Crystal record: Tm3Mn4Ge4 (Immm)

The starting structure is that of Y3Cu4Ge4 (Immm), with Y replaced by Tm, and Cu replaced by Mn.

VASP relaxed the atoms and the lattice in PBE, with PBE PAW potentials (Mn_pv, Ge_d, Tm_3), a 520 eV cutoff, Gaussian smearing of 0.1 eV and 7×7×7 k-points along the computed cell's own vectors. The spins are collinear and spin–orbit coupling is left out, so no moment has an orbital part. An atom's moment is the part within a sphere round it, so the atoms' moments needn't add up to the cell's. In a test, such moments on V to Ni lay typically 0.2 to 0.4 μB from measured ordered moments. In a test, a search of spin orders like the one below ended with antiparallel spins for three in four known antiferromagnets, and with parallel ones for seven in eight ferromagnets.

Computing times, on virtual CPUs of a shared Intel Xeon server
Method | k-points | Work | Runs | Total CPU time
PBE (VASP) | 7×7×7 | 1 cell of 11 atoms, relaxed | 7 | 7.9 h
A total includes any relaxation, mostly from another method's geometry, and further runs for band edges, spin states, other properties or references, whose cells and meshes can differ.

The 4f electrons of Tm are frozen in the core, as in Tm³⁺, so no computed moment includes theirs. By Hund's rules the free ion has 7 μB, from spin and orbit together, and a crystal's field can lower that. The PBE formation energy is against the pure elements, each relaxed by the same method, and has no fitted corrections. In a test on known compounds, such values lay typically 0.05 eV per atom from measured enthalpies, and over 0.18 in one case of ten. It doesn't show whether the crystal is stable against other compounds.

Net spin moment of the 11-atom cell, without the 4f electrons of Tm: PBE gives 10.15 μB
Formation energy: PBE gives −0.464 eV/atom
Volume: PBE gives 17.55 Å³ per atom

In PBE the state given has parallel spins, and no gap or one of under 0.1 eV. Its spins started with sizes of 4 μB on Mn. The crystal was first relaxed from a start with parallel spins, and two other patterns of signs were then tried at that geometry. The first state is the one given. The nearest other had antiparallel spins that cancel, and lay within 1 meV per atom of Mn of it, above or below. So small a difference leaves the true order open. The relaxation kept the symmetry of the atoms and their starting spins. Any distortions of under 0.02 Å were then averaged out.

The crystal is orthorhombic (Immm). Its 11-atom cell in POSCAR format:
Tm3Mn4Ge4
1.0
-4.0325 0 0
0 7.0999 0
2.0162 -3.55 -6.7414
Mn Ge Tm
4 4 3
Direct
0.321 0.1305 0.6421
0.321 0.5116 0.6421
0.679 0.4884 0.3579
0.679 0.8695 0.3579
0.2224 0.7224 0.4448
0.7776 0.2776 0.5552
0.5 0.7993 0
0.5 0.2007 0
0 0.5 0
0.1234 0.1234 0.2468
0.8766 0.8766 0.7532

Spin moments in μB, without the 4f electrons of Tm, in the same order of atoms:
PBE: 2.57 2.57 2.57 2.57 −0.10 −0.10 −0.05 −0.05 −0.19 0.02 0.02